Relaxed structures: TaAl

Films of TaAl with (10-10) faces were cut to different thicknesses. Each has the bulk's composition, and bare surfaces. Indices refer to the conventional cell of the ordered crystal (R-3m). On the cubic axes of the simpler crystal in which Al and Ta aren't told apart, (10-10) is of the type {211}. The in-plane lattice was held at the bulk's, and all atoms relaxed.

The (10-10) surface of TaAl (R-3m), 6.7 Å film, relaxed in PBE (VASP):
16
Lattice="2.9219 0 0 0 14.0799 0 0 0 18.9039" pbc="T T F"
Al 0 1.833 6.992
Ta 1.461 4.217 7.11
Ta 0 8.97 7.127
Al 1.461 11.331 7.102
Al 1.461 6.793 8.101
Ta 1.461 13.855 8.283
Al 1.461 2.365 9.413
Ta 0 4.72 9.438
Ta 1.461 9.359 9.466
Al 0 11.715 9.491
Ta 0 0.225 10.621
Al 0 7.287 10.803
Al 0 2.749 11.802
Ta 1.461 5.109 11.777
Ta 0 9.863 11.794
Al 1.461 12.246 11.911
